Relaxed structures from a DFT study of Na on Ga's site in Ga2O3 (R-3c)

They can include metastable forms and reference structures, such as a clean host or a free molecule. Learned potentials proposed many of the starting structures, and made any amorphous part.

A periodic cell (Ga31NaO48, charge +3, net moment 1 μB), relaxed in HSE06:
80
Lattice="-4.9855 -8.6352 0 -9.971 0 0 -4.9855 -2.8784 -8.9624" pbc="T T T"
Ga -10.054 -8.599 -8.75
Ga -7.524 -4.377 -8.725
Ga -12.133 -4.348 -8.718
Ga -14.856 -8.584 -8.631
O -14.118 -2.773 -8.625
O -8.932 -10.157 -7.997
O -9.192 -7.128 -7.86
O -9.219 -4.506 -7.854
O -7.064 -2.686 -7.898
O -13.937 -10.128 -7.789
O -16.594 -8.761 -7.814
O -11.706 -8.772 -7.819
O -14.194 -6.955 -7.823
O -11.444 -5.798 -7.81
O -6.4 -5.684 -7.811
O -11.661 -2.769 -7.845
Ga -12.457 -7.203 -6.992
Ga -7.484 -7.236 -7.011
Ga -9.919 -2.95 -6.96
Na -5.192 -3.023 -6.895
Ga -9.969 -5.812 -6.394
Ga -17.41 -10.21 -6.301
Ga -12.459 -10.038 -6.314
Ga -15.036 -5.889 -6.228
O -8.263 -8.615 -5.689
O -15.673 -10.268 -5.574
O -13.261 -8.491 -5.584
O -16.001 -7.311 -5.573
O -10.977 -7.23 -5.571
O -8.238 -5.962 -5.604
O -13.243 -5.883 -5.638
O -10.698 -4.237 -5.578
O -8.443 -2.911 -5.551
O -13.392 -2.953 -5.545
O -10.836 -10.19 -5.432
O -5.766 -4.376 -5.424
Ga -14.964 -8.696 -4.78
Ga -9.962 -8.672 -4.814
Ga -12.444 -4.36 -4.773
Ga -7.504 -4.392 -4.743
Ga -4.976 -2.932 -4.252
Ga -12.481 -7.22 -4.158
Ga -7.508 -7.24 -4.172
Ga -9.97 -2.917 -4.153
O -6.536 -8.702 -3.385
O -9.244 -7.358 -3.395
O -14.242 -7.342 -3.367
O -11.717 -5.653 -3.365
O -4.272 -1.337 -3.379
O -6.782 -5.705 -3.296
O -8.992 -4.325 -3.292
O -3.999 -4.336 -3.336
O -6.723 -3.104 -3.312
O -11.678 -3.019 -3.311
O -9.214 -1.321 -3.293
O -11.595 -8.615 -3.205
Ga -7.444 -1.549 -2.677
Ga -9.983 -5.785 -2.559
Ga -5.009 -5.754 -2.594
Ga -2.563 -1.481 -2.587
Ga -9.967 -8.66 -1.993
Ga -15.091 -8.623 -2.043
Ga -12.479 -4.333 -1.992
Ga -7.476 -4.32 -1.925
O -8.24 -8.784 -1.187
O -5.929 -1.484 -1.167
O -10.628 -7.071 -1.122
O -5.771 -7.062 -1.136
O -13.437 -5.731 -1.113
O -8.461 -5.711 -1.066
O -10.748 -4.496 -1.114
O -5.752 -4.442 -1.119
O -3.216 -2.764 -1.125
O -8.247 -2.576 -0.977
O -10.909 -1.403 -1.021
O -13.388 -8.51 -0.879
Ga -7.504 -7.188 -0.399
Ga -10.041 -2.955 -0.378
Ga -12.26 -6.939 -0.297
Ga -4.911 -2.939 -0.304

A periodic cell (Ga31NaO48, charge +2), relaxed in DD-RSH-CAM:
80
Lattice="-4.9855 -8.6352 0 -9.971 0 0 -4.9855 -2.8784 -8.9624" pbc="T T T"
Ga -10.072 -8.595 -8.778
O -19.094 -11.391 -8.651
Ga -12.113 -4.357 -8.725
Ga -14.866 -8.572 -8.615
Ga -7.476 -4.289 -8.648
O -8.926 -10.159 -8.041
O -9.203 -7.124 -7.865
O -6.944 -2.694 -7.885
O -14.039 -10.026 -7.794
O -11.697 -8.753 -7.821
O -16.638 -8.744 -7.826
O -14.193 -6.932 -7.819
O -11.45 -5.801 -7.796
O -6.398 -5.698 -7.807
O -9.222 -4.492 -7.844
O -11.671 -2.774 -7.841
Ga -12.46 -7.22 -6.973
Ga -7.5 -7.228 -7.011
Ga -9.911 -2.899 -6.987
Na -5.142 -3.018 -6.897
Ga -12.432 -10.121 -6.428
Ga -9.979 -5.789 -6.401
Ga -17.407 -10.202 -6.301
Ga -15.046 -5.899 -6.233
O -8.271 -8.614 -5.683
O -15.684 -10.264 -5.563
O -13.23 -8.525 -5.59
O -15.997 -7.325 -5.569
O -10.971 -7.221 -5.568
O -8.242 -5.965 -5.608
O -13.249 -5.893 -5.625
O -10.713 -4.231 -5.576
O -8.464 -2.925 -5.556
O -13.377 -2.945 -5.529
O -10.837 -10.2 -5.423
O -5.763 -4.378 -5.428
Ga -14.934 -8.706 -4.782
Ga -9.975 -8.679 -4.811
Ga -12.445 -4.366 -4.758
Ga -7.503 -4.393 -4.744
Ga -4.975 -2.928 -4.26
Ga -7.506 -7.252 -4.171
Ga -12.473 -7.236 -4.169
Ga -9.975 -2.928 -4.171
O -6.54 -8.708 -3.378
O -9.244 -7.367 -3.398
O -14.236 -7.349 -3.37
O -11.718 -5.659 -3.365
O -4.264 -1.343 -3.369
O -6.778 -5.704 -3.317
O -8.999 -4.337 -3.293
O -4.006 -4.338 -3.337
O -6.731 -3.117 -3.314
O -11.681 -3.026 -3.31
O -9.216 -1.326 -3.305
O -11.589 -8.634 -3.213
Ga -7.453 -1.562 -2.687
Ga -5.012 -5.763 -2.59
Ga -9.98 -5.797 -2.537
Ga -2.558 -1.485 -2.535
Ga -9.961 -8.659 -1.996
Ga -15.11 -8.612 -2.042
Ga -12.482 -4.32 -1.997
Ga -7.477 -4.354 -1.93
O -8.252 -8.788 -1.175
O -5.918 -1.486 -1.164
O -10.661 -7.073 -1.15
O -5.787 -7.043 -1.15
O -13.442 -5.714 -1.128
O -8.456 -5.73 -1.062
O -10.747 -4.502 -1.114
O -5.748 -4.424 -1.123
O -3.192 -2.76 -1.102
O -10.908 -1.417 -1.056
O -8.251 -2.566 -0.975
O -13.397 -8.492 -0.882
Ga -10.052 -2.955 -0.382
Ga -7.526 -7.238 -0.271
Ga -12.276 -6.928 -0.299
Ga -4.874 -2.929 -0.292

A periodic cell (Ga31NaO48), relaxed in DD-RSH-CAM:
80
Lattice="-4.9855 -8.6352 0 -9.971 0 0 -4.9855 -2.8784 -8.9624" pbc="T T T"
Ga -14.933 -8.583 -8.656
Ga -9.957 -8.612 -8.671
Ga -7.501 -4.283 -8.681
Ga -12.314 -4.254 -8.644
O -8.804 -9.897 -7.964
O -16.62 -8.632 -7.866
O -9.169 -7.032 -7.862
O -9.221 -4.447 -7.853
O -11.571 -2.659 -7.936
O -7.011 -2.681 -7.916
O -14.035 -9.981 -7.826
O -11.682 -8.736 -7.822
O -14.194 -6.93 -7.823
O -11.445 -5.768 -7.837
O -6.398 -5.648 -7.824
O -13.627 -4.175 -7.16
Na -5.125 -2.741 -7.183
Ga -12.454 -7.195 -6.995
Ga -7.443 -7.145 -7.011
Ga -9.917 -2.849 -7.025
Ga -17.401 -10.013 -6.627
Ga -12.444 -10.102 -6.43
Ga -9.967 -5.779 -6.447
Ga -14.96 -5.726 -6.288
O -13.275 -3.292 -6.056
O -15.761 -10.221 -5.617
O -8.219 -8.56 -5.621
O -13.239 -8.548 -5.593
O -15.944 -7.205 -5.571
O -10.94 -7.221 -5.6
O -8.238 -5.925 -5.609
O -10.702 -4.234 -5.594
O -8.491 -2.894 -5.579
O -10.796 -10.195 -5.471
O -13.218 -6.003 -5.518
O -5.816 -4.262 -5.445
Ga -14.975 -8.677 -4.776
Ga -9.96 -8.668 -4.802
Ga -12.405 -4.45 -4.754
Ga -7.547 -4.369 -4.738
Ga -12.488 -7.264 -4.176
Ga -7.483 -7.233 -4.183
Ga -9.992 -2.894 -4.213
Ga -5.174 -2.915 -4.194
O -6.512 -8.665 -3.358
O -9.229 -7.354 -3.387
O -11.716 -5.658 -3.37
O -4.027 -4.296 -3.428
O -11.742 -3.014 -3.405
O -4.246 -1.391 -3.439
O -11.515 -8.645 -3.303
O -14.227 -7.359 -3.335
O -6.768 -5.667 -3.306
O -9.025 -4.335 -3.34
O -6.825 -3.023 -3.269
O -9.252 -1.335 -3.346
Ga -2.553 -1.44 -2.571
Ga -9.986 -5.79 -2.546
Ga -5.004 -5.756 -2.547
Ga -7.536 -1.427 -2.496
Ga -10.01 -8.635 -1.969
Ga -12.494 -4.301 -2.003
Ga -14.981 -8.626 -1.937
Ga -7.492 -4.308 -1.903
O -8.28 -8.772 -1.211
O -10.737 -7.041 -1.169
O -13.456 -5.714 -1.22
O -10.762 -4.457 -1.161
O -13.235 -8.783 -1.083
O -5.751 -7.065 -1.103
O -8.48 -5.733 -1.09
O -5.739 -4.436 -1.122
O -3.228 -2.741 -1.133
O -5.958 -1.458 -1.12
O -10.924 -1.427 -1.065
O -8.274 -2.711 -1.006
Ga -12.473 -7.138 -0.384
Ga -10.046 -2.957 -0.371
Ga -7.512 -7.205 -0.291
Ga -4.957 -2.888 -0.291

A periodic cell (Ga31NaO48, charge -1, net moment 1 μB), relaxed in DD-RSH-CAM:
80
Lattice="-4.9855 -8.6352 0 -9.971 0 0 -4.9855 -2.8784 -8.9624" pbc="T T T"
Ga -14.955 -8.62 -8.677
Ga -9.96 -8.635 -8.657
Ga -12.335 -4.316 -8.75
Ga -7.499 -4.301 -8.648
O -8.846 -9.925 -7.906
O -11.469 -5.767 -7.851
O -14.052 -4.697 -7.898
O -6.929 -2.699 -7.901
O -14.035 -10.02 -7.827
O -16.632 -8.706 -7.834
O -11.695 -8.743 -7.836
O -14.178 -7.005 -7.831
O -9.207 -7.042 -7.842
O -6.488 -5.737 -7.829
O -9.242 -4.437 -7.842
O -11.697 -2.761 -7.847
Na -4.995 -2.878 -7.102
Ga -12.455 -7.197 -6.994
Ga -7.477 -7.2 -7.018
Ga -9.971 -2.846 -7.008
Ga -17.516 -10.093 -6.435
Ga -12.42 -10.104 -6.442
Ga -9.965 -5.744 -6.432
Ga -15.013 -5.763 -6.337
O -15.739 -10.211 -5.597
O -13.23 -8.508 -5.601
O -8.244 -8.492 -5.591
O -15.949 -7.219 -5.576
O -10.958 -7.174 -5.596
O -13.238 -5.886 -5.593
O -8.238 -5.891 -5.597
O -10.728 -4.193 -5.595
O -8.477 -2.877 -5.588
O -10.793 -10.144 -5.493
O -5.779 -4.273 -5.502
O -13.371 -2.872 -5.511
Ga -14.961 -8.66 -4.781
Ga -9.987 -8.63 -4.773
Ga -12.462 -4.313 -4.765
Ga -7.493 -4.323 -4.757
Ga -4.987 -2.874 -4.31
Ga -12.477 -7.195 -4.189
Ga -7.485 -7.209 -4.181
Ga -9.977 -2.88 -4.198
O -6.5 -8.644 -3.352
O -14.205 -7.327 -3.359
O -9.23 -7.314 -3.372
O -11.705 -5.624 -3.377
O -9.003 -4.328 -3.366
O -4.009 -4.306 -3.354
O -6.722 -3.025 -3.359
O -9.223 -1.309 -3.362
O -4.245 -1.303 -3.36
O -11.513 -8.609 -3.317
O -6.739 -5.66 -3.313
O -11.678 -2.996 -3.311
Ga -7.481 -1.464 -2.575
Ga -9.978 -5.76 -2.54
Ga -4.977 -5.747 -2.531
Ga -2.52 -1.43 -2.538
Ga -9.986 -8.633 -1.969
Ga -12.477 -4.302 -1.978
Ga -7.463 -4.332 -1.958
Ga -14.957 -8.623 -1.946
O -8.264 -8.765 -1.172
O -13.431 -5.73 -1.174
O -8.232 -2.77 -1.168
O -13.223 -8.788 -1.098
O -10.745 -7.064 -1.128
O -5.738 -7.069 -1.109
O -8.465 -5.754 -1.107
O -10.731 -4.455 -1.136
O -5.734 -4.453 -1.109
O -3.233 -2.743 -1.104
O -5.946 -1.466 -1.138
O -10.933 -1.42 -1.089
Ga -9.99 -2.905 -0.369
Ga -12.477 -7.16 -0.287
Ga -7.497 -7.217 -0.283
Ga -4.955 -2.9 -0.291

A periodic cell (Ga31NaO48, charge -2), relaxed in DD-RSH-CAM:
80
Lattice="-4.9855 -8.6352 0 -9.971 0 0 -4.9855 -2.8784 -8.9624" pbc="T T T"
Ga -14.958 -8.633 -8.663
Ga -9.959 -8.626 -8.659
Ga -12.466 -4.33 -8.659
Ga -7.493 -4.307 -8.658
O -8.85 -9.91 -7.908
O -14.13 -4.65 -7.908
O -6.936 -2.704 -7.908
O -14.039 -10.049 -7.834
O -11.694 -8.752 -7.838
O -16.644 -8.719 -7.835
O -14.191 -7.128 -7.833
O -9.202 -7.041 -7.839
O -11.473 -5.778 -7.842
O -6.513 -5.746 -7.838
O -9.241 -4.442 -7.839
O -11.709 -2.762 -7.837
Na -4.987 -2.878 -7.12
Ga -12.478 -7.209 -7.011
Ga -7.459 -7.198 -7.011
Ga -9.979 -2.857 -7.011
Ga -17.513 -10.096 -6.445
Ga -12.417 -10.116 -6.445
Ga -9.972 -5.756 -6.435
Ga -14.946 -5.693 -6.446
O -15.731 -10.203 -5.597
O -13.216 -8.521 -5.597
O -8.235 -8.494 -5.59
O -15.93 -7.183 -5.596
O -10.951 -7.188 -5.593
O -13.211 -5.895 -5.59
O -8.244 -5.889 -5.594
O -10.725 -4.196 -5.595
O -8.473 -2.884 -5.588
O -10.785 -10.139 -5.496
O -5.772 -4.271 -5.496
O -13.362 -2.862 -5.495
Ga -14.958 -8.635 -4.799
Ga -9.98 -8.63 -4.762
Ga -12.457 -4.314 -4.762
Ga -7.48 -4.327 -4.762
Ga -4.988 -2.877 -4.315
Ga -12.472 -7.193 -4.195
Ga -7.479 -7.199 -4.195
Ga -9.969 -2.872 -4.194
O -6.498 -8.634 -3.366
O -14.203 -7.323 -3.364
O -9.224 -7.311 -3.371
O -11.696 -5.623 -3.371
O -8.997 -4.329 -3.372
O -3.998 -4.305 -3.355
O -6.718 -3.017 -3.354
O -9.217 -1.305 -3.364
O -4.244 -1.304 -3.354
O -11.508 -8.609 -3.316
O -6.733 -5.657 -3.315
O -11.675 -2.997 -3.315
Ga -9.973 -5.755 -2.525
Ga -4.968 -5.744 -2.537
Ga -7.479 -1.459 -2.537
Ga -2.513 -1.427 -2.537
Ga -9.997 -8.641 -1.959
Ga -12.459 -4.293 -1.959
Ga -7.463 -4.336 -1.959
Ga -14.958 -8.635 -1.942
O -8.271 -8.763 -1.175
O -13.427 -5.727 -1.174
O -8.221 -2.782 -1.177
O -13.226 -8.774 -1.119
O -10.745 -7.064 -1.126
O -5.734 -7.068 -1.119
O -8.456 -5.772 -1.125
O -10.717 -4.436 -1.127
O -5.733 -4.449 -1.111
O -3.255 -2.74 -1.111
O -10.958 -1.43 -1.117
O -5.974 -1.448 -1.109
Ga -12.48 -7.168 -0.285
Ga -7.495 -7.222 -0.286
Ga -9.941 -2.878 -0.285
Ga -4.987 -2.878 -0.286

A periodic cell (Ga31NaO48, charge -1, net moment 1 μB), relaxed in DD-RSH-CAM:
80
Lattice="-4.9855 -8.6352 0 -9.971 0 0 -4.9855 -2.8784 -8.9624" pbc="T T T"
Ga -10.039 -8.52 -8.755
Ga -14.973 -8.64 -8.679
Ga -7.482 -4.305 -8.655
Ga -12.469 -4.343 -8.647
O -8.839 -9.815 -7.897
O -11.7 -8.741 -7.85
O -9.218 -7.044 -7.85
O -14.137 -4.65 -7.902
O -6.928 -2.696 -7.902
O -14.059 -10.047 -7.838
O -16.766 -8.775 -7.828
O -14.22 -7.142 -7.83
O -11.477 -5.784 -7.842
O -6.522 -5.756 -7.833
O -9.239 -4.446 -7.844
O -11.731 -2.744 -7.831
Na -4.978 -2.883 -7.104
Ga -12.496 -7.212 -7.007
Ga -7.487 -7.182 -6.993
Ga -9.967 -2.871 -7.018
Ga -12.415 -10.122 -6.436
Ga -9.989 -5.759 -6.432
Ga -14.953 -5.7 -6.443
Ga -17.413 -10.116 -6.33
O -15.685 -10.202 -5.575
O -13.205 -8.527 -5.598
O -8.23 -8.52 -5.587
O -15.937 -7.2 -5.602
O -10.95 -7.192 -5.589
O -13.213 -5.902 -5.591
O -8.251 -5.902 -5.598
O -10.725 -4.19 -5.6
O -8.468 -2.892 -5.591
O -10.771 -10.142 -5.511
O -5.766 -4.277 -5.491
O -13.353 -2.866 -5.501
Ga -14.933 -8.621 -4.782
Ga -9.979 -8.635 -4.765
Ga -12.453 -4.326 -4.757
Ga -7.477 -4.334 -4.771
Ga -4.991 -2.879 -4.311
Ga -12.457 -7.197 -4.2
Ga -7.474 -7.21 -4.186
Ga -9.954 -2.874 -4.182
O -6.491 -8.638 -3.355
O -14.194 -7.327 -3.365
O -9.22 -7.321 -3.375
O -11.692 -5.629 -3.362
O -8.992 -4.334 -3.374
O -3.988 -4.309 -3.362
O -6.718 -3.019 -3.361
O -4.239 -1.314 -3.354
O -11.507 -8.612 -3.307
O -6.732 -5.665 -3.317
O -11.666 -3.001 -3.316
O -9.208 -1.302 -3.35
Ga -4.964 -5.745 -2.58
Ga -9.961 -5.759 -2.54
Ga -7.473 -1.468 -2.539
Ga -2.508 -1.439 -2.528
Ga -9.977 -8.654 -1.977
Ga -12.459 -4.297 -1.96
Ga -7.474 -4.331 -1.972
Ga -14.971 -8.639 -1.944
O -8.264 -8.768 -1.171
O -13.434 -5.742 -1.166
O -8.224 -2.778 -1.174
O -13.249 -8.759 -1.088
O -10.722 -7.068 -1.133
O -5.725 -7.059 -1.093
O -8.455 -5.77 -1.13
O -10.727 -4.456 -1.108
O -5.729 -4.414 -1.144
O -3.252 -2.745 -1.113
O -10.957 -1.435 -1.108
O -5.986 -1.427 -1.104
Ga -12.433 -7.203 -0.376
Ga -7.51 -7.224 -0.282
Ga -9.944 -2.884 -0.281
Ga -4.981 -2.838 -0.294

A periodic cell (Ga31NaO48, charge +4), relaxed in DD-RSH-CAM:
80
Lattice="-4.9855 -8.6352 0 -9.971 0 0 -4.9855 -2.8784 -8.9624" pbc="T T T"
Ga -14.91 -8.443 -8.779
Ga -7.569 -4.391 -8.759
Ga -10.087 -8.589 -8.7
Ga -12.108 -4.342 -8.706
O -19.059 -11.356 -8.563
O -8.877 -10.113 -7.985
O -12.48 -11.128 -7.904
O -16.536 -8.733 -7.87
O -13.783 -10.463 -7.811
O -11.724 -8.768 -7.773
O -9.177 -7.148 -7.841
O -14.196 -6.943 -7.848
O -11.434 -5.809 -7.8
O -6.396 -5.642 -7.806
O -9.214 -4.562 -7.835
O -11.628 -2.794 -7.793
Ga -7.463 -7.26 -6.998
Ga -12.47 -7.199 -7.001
Na -5.374 -3.023 -6.998
Ga -9.955 -3.072 -6.871
Ga -9.961 -5.874 -6.39
Ga -17.409 -10.264 -6.314
Ga -12.441 -10.008 -6.186
Ga -15.045 -5.874 -6.226
O -8.221 -8.638 -5.705
O -15.662 -10.284 -5.578
O -13.297 -8.501 -5.576
O -15.996 -7.304 -5.575
O -8.23 -5.981 -5.583
O -13.249 -5.907 -5.649
O -13.407 -2.989 -5.567
O -10.978 -7.264 -5.546
O -10.684 -4.29 -5.541
O -8.437 -2.912 -5.499
O -10.798 -10.202 -5.443
O -5.783 -4.362 -5.434
Ga -14.994 -8.7 -4.766
Ga -9.909 -8.684 -4.832
Ga -12.457 -4.387 -4.788
Ga -7.504 -4.401 -4.722
Ga -4.969 -2.947 -4.286
Ga -12.479 -7.24 -4.156
Ga -7.485 -7.222 -4.177
Ga -9.962 -2.91 -4.122
O -6.519 -8.689 -3.375
O -9.229 -7.364 -3.4
O -14.232 -7.348 -3.352
O -11.725 -5.652 -3.376
O -3.991 -4.332 -3.357
O -4.283 -1.331 -3.41
O -6.758 -5.713 -3.262
O -8.976 -4.334 -3.285
O -6.713 -3.107 -3.303
O -11.679 -2.994 -3.313
O -9.212 -1.324 -3.259
O -11.611 -8.624 -3.177
Ga -9.994 -5.788 -2.629
Ga -4.964 -5.748 -2.571
Ga -7.436 -1.566 -2.639
Ga -2.587 -1.463 -2.631
Ga -9.996 -8.656 -2.015
Ga -15.045 -8.631 -2.039
Ga -12.479 -4.298 -2.022
Ga -7.453 -4.318 -1.939
O -8.245 -8.788 -1.246
O -10.727 -4.419 -1.166
O -5.718 -7.072 -1.103
O -10.617 -7.032 -1.125
O -13.429 -5.694 -1.14
O -8.452 -5.712 -1.055
O -5.751 -4.456 -1.096
O -3.226 -2.749 -1.142
O -5.909 -1.479 -1.148
O -8.238 -2.548 -0.968
O -10.909 -1.321 -0.935
O -13.381 -8.49 -0.81
Ga -7.468 -7.196 -0.602
Ga -10.039 -2.884 -0.369
Ga -12.271 -6.891 -0.325
Ga -4.912 -2.954 -0.292

A periodic cell (Ga31NaO48, charge +1, net moment 1 μB), relaxed in DD-RSH-CAM:
80
Lattice="-4.9855 -8.6352 0 -9.971 0 0 -4.9855 -2.8784 -8.9624" pbc="T T T"
Ga -7.542 -4.386 -8.763
Ga -14.915 -8.601 -8.682
Ga -9.941 -8.609 -8.656
Ga -12.312 -4.251 -8.639
O -8.797 -9.912 -7.964
O -9.151 -7.04 -7.864
O -9.207 -4.474 -7.86
O -11.551 -2.667 -7.929
O -7.134 -2.68 -7.908
O -13.934 -10.099 -7.807
O -11.681 -8.759 -7.822
O -16.575 -8.659 -7.849
O -14.188 -6.964 -7.827
O -11.44 -5.774 -7.839
O -6.4 -5.653 -7.822
O -13.643 -4.161 -7.17
Na -5.164 -2.736 -7.235
Ga -12.446 -7.191 -7.009
Ga -7.424 -7.165 -7.005
Ga -9.923 -2.914 -6.984
Ga -17.392 -10.032 -6.624
Ga -9.955 -5.805 -6.445
Ga -12.461 -10.036 -6.32
Ga -14.953 -5.722 -6.284
O -13.287 -3.294 -6.065
O -15.743 -10.226 -5.611
O -8.204 -8.565 -5.624
O -13.265 -8.525 -5.573
O -15.94 -7.196 -5.566
O -10.94 -7.23 -5.604
O -8.233 -5.932 -5.602
O -10.684 -4.237 -5.6
O -8.471 -2.886 -5.56
O -10.788 -10.194 -5.492
O -13.209 -5.998 -5.532
O -5.823 -4.252 -5.468
Ga -14.995 -8.667 -4.759
Ga -9.946 -8.664 -4.805
Ga -12.403 -4.445 -4.771
Ga -7.544 -4.374 -4.737
Ga -12.485 -7.257 -4.17
Ga -7.477 -7.224 -4.185
Ga -9.979 -2.888 -4.192
Ga -5.166 -2.923 -4.211
O -4.248 -1.388 -3.46
O -6.508 -8.664 -3.352
O -9.219 -7.354 -3.383
O -11.71 -5.655 -3.375
O -4.019 -4.293 -3.441
O -11.733 -3.007 -3.405
O -11.51 -8.642 -3.303
O -14.223 -7.352 -3.328
O -6.761 -5.669 -3.292
O -9.017 -4.335 -3.336
O -6.808 -3.017 -3.27
O -9.248 -1.331 -3.326
Ga -9.986 -5.789 -2.565
Ga -4.986 -5.747 -2.555
Ga -2.563 -1.439 -2.619
Ga -7.52 -1.426 -2.487
Ga -10.004 -8.637 -1.973
Ga -12.482 -4.306 -2.014
Ga -14.96 -8.638 -1.94
Ga -7.485 -4.29 -1.914
O -8.256 -8.775 -1.218
O -13.447 -5.716 -1.222
O -10.755 -4.458 -1.167
O -3.244 -2.747 -1.161
O -13.22 -8.784 -1.078
O -5.734 -7.094 -1.077
O -10.711 -7.041 -1.148
O -8.476 -5.727 -1.086
O -5.741 -4.455 -1.116
O -5.948 -1.457 -1.123
O -8.265 -2.713 -1.002
O -10.906 -1.403 -0.999
Ga -7.483 -7.164 -0.4
Ga -12.467 -7.141 -0.391
Ga -10.03 -2.966 -0.36
Ga -4.983 -2.904 -0.295

A periodic cell (Ga31NaO48, charge +3, net moment 1 μB), relaxed in DD-RSH-CAM:
80
Lattice="-4.9855 -8.6352 0 -9.971 0 0 -4.9855 -2.8784 -8.9624" pbc="T T T"
Ga -10.066 -8.595 -8.756
Ga -7.513 -4.417 -8.75
Ga -12.116 -4.344 -8.726
O -19.099 -11.381 -8.612
Ga -14.855 -8.593 -8.621
O -8.921 -10.146 -8.011
O -9.194 -7.127 -7.862
O -9.205 -4.501 -7.859
O -7.006 -2.74 -7.907
O -13.934 -10.103 -7.796
O -16.603 -8.756 -7.824
O -11.705 -8.773 -7.81
O -14.187 -6.959 -7.821
O -11.438 -5.795 -7.809
O -6.397 -5.707 -7.815
O -11.658 -2.771 -7.837
Ga -12.453 -7.197 -6.986
Ga -7.489 -7.244 -7.003
Ga -9.909 -2.932 -6.973
Na -5.159 -3.001 -6.872
Ga -9.968 -5.803 -6.401
Ga -17.399 -10.211 -6.302
Ga -12.469 -10.019 -6.324
Ga -15.043 -5.898 -6.228
O -8.261 -8.616 -5.687
O -15.667 -10.257 -5.57
O -13.264 -8.486 -5.57
O -16.003 -7.314 -5.564
O -10.976 -7.224 -5.573
O -8.239 -5.963 -5.605
O -13.245 -5.882 -5.638
O -10.696 -4.23 -5.584
O -8.439 -2.906 -5.567
O -13.383 -2.941 -5.526
O -10.845 -10.186 -5.431
O -5.765 -4.373 -5.431
Ga -14.966 -8.691 -4.756
Ga -9.965 -8.67 -4.814
Ga -12.442 -4.362 -4.771
Ga -7.503 -4.389 -4.747
Ga -4.977 -2.935 -4.251
Ga -12.481 -7.225 -4.158
Ga -7.509 -7.233 -4.171
Ga -9.973 -2.918 -4.167
O -6.541 -8.7 -3.377
O -9.244 -7.36 -3.393
O -14.241 -7.344 -3.35
O -11.718 -5.653 -3.369
O -4.276 -1.335 -3.384
O -6.775 -5.701 -3.303
O -8.996 -4.328 -3.303
O -4.003 -4.34 -3.34
O -6.728 -3.107 -3.315
O -11.68 -3.018 -3.316
O -9.217 -1.323 -3.292
O -11.596 -8.622 -3.205
Ga -7.449 -1.555 -2.677
Ga -5.007 -5.755 -2.586
Ga -2.572 -1.481 -2.594
Ga -9.984 -5.786 -2.55
Ga -9.966 -8.657 -1.999
Ga -15.102 -8.625 -2.035
Ga -12.48 -4.331 -2.007
Ga -7.475 -4.333 -1.945
O -8.243 -8.793 -1.183
O -5.921 -1.482 -1.167
O -10.64 -7.071 -1.125
O -5.791 -7.068 -1.118
O -13.445 -5.721 -1.122
O -8.464 -5.713 -1.07
O -10.749 -4.502 -1.127
O -5.757 -4.443 -1.118
O -3.222 -2.769 -1.134
O -8.245 -2.57 -0.975
O -10.906 -1.417 -1.021
O -13.414 -8.494 -0.848
Ga -7.534 -7.196 -0.371
Ga -10.036 -2.973 -0.378
Ga -12.272 -6.925 -0.298
Ga -4.91 -2.944 -0.298

A periodic cell (Ga31NaO48, charge -1, net moment 1 μB), relaxed in HSE06:
80
Lattice="-4.9855 -8.6352 0 -9.971 0 0 -4.9855 -2.8784 -8.9624" pbc="T T T"
Ga -14.961 -8.623 -8.687
Ga -9.965 -8.639 -8.651
Ga -12.358 -4.323 -8.731
Ga -7.494 -4.302 -8.64
O -8.855 -9.936 -7.901
O -14.061 -4.73 -7.897
O -6.92 -2.7 -7.898
O -14.034 -10.01 -7.825
O -16.629 -8.703 -7.838
O -11.697 -8.738 -7.831
O -14.171 -6.998 -7.826
O -9.204 -7.044 -7.843
O -11.464 -5.771 -7.844
O -6.484 -5.741 -7.829
O -9.238 -4.434 -7.838
O -11.699 -2.763 -7.847
Na -4.985 -2.909 -7.125
Ga -12.436 -7.193 -6.987
Ga -7.475 -7.2 -7.022
Ga -9.973 -2.842 -7.013
Ga -17.518 -10.099 -6.434
Ga -12.413 -10.105 -6.44
Ga -9.963 -5.74 -6.425
Ga -15.01 -5.751 -6.33
O -15.744 -10.207 -5.599
O -13.224 -8.51 -5.604
O -8.24 -8.496 -5.594
O -15.942 -7.216 -5.577
O -10.95 -7.172 -5.587
O -13.233 -5.891 -5.587
O -8.235 -5.89 -5.598
O -10.729 -4.194 -5.592
O -8.478 -2.871 -5.59
O -10.779 -10.146 -5.509
O -5.782 -4.263 -5.508
O -13.375 -2.879 -5.519
Ga -14.958 -8.661 -4.786
Ga -9.983 -8.632 -4.776
Ga -12.462 -4.314 -4.771
Ga -7.495 -4.319 -4.763
Ga -4.987 -2.874 -4.311
Ga -12.478 -7.195 -4.179
Ga -7.484 -7.209 -4.179
Ga -9.982 -2.881 -4.196
O -6.5 -8.642 -3.354
O -14.207 -7.326 -3.355
O -9.227 -7.315 -3.37
O -11.706 -5.621 -3.374
O -9.004 -4.328 -3.368
O -4.011 -4.302 -3.357
O -6.718 -3.023 -3.36
O -9.225 -1.308 -3.365
O -4.249 -1.308 -3.359
O -11.515 -8.612 -3.318
O -6.741 -5.661 -3.314
O -11.679 -2.992 -3.305
Ga -7.484 -1.465 -2.58
Ga -9.979 -5.761 -2.546
Ga -4.978 -5.743 -2.534
Ga -2.525 -1.425 -2.543
Ga -9.991 -8.636 -1.964
Ga -12.478 -4.3 -1.972
Ga -7.461 -4.333 -1.955
Ga -14.958 -8.62 -1.939
O -8.267 -8.76 -1.17
O -13.431 -5.732 -1.171
O -8.234 -2.773 -1.176
O -13.228 -8.789 -1.094
O -10.748 -7.066 -1.132
O -5.739 -7.066 -1.108
O -8.465 -5.753 -1.104
O -10.728 -4.45 -1.134
O -5.734 -4.451 -1.109
O -3.233 -2.74 -1.103
O -5.951 -1.465 -1.131
O -10.941 -1.41 -1.088
Ga -9.99 -2.886 -0.384
Ga -12.48 -7.163 -0.291
Ga -7.495 -7.217 -0.288
Ga -4.957 -2.899 -0.294
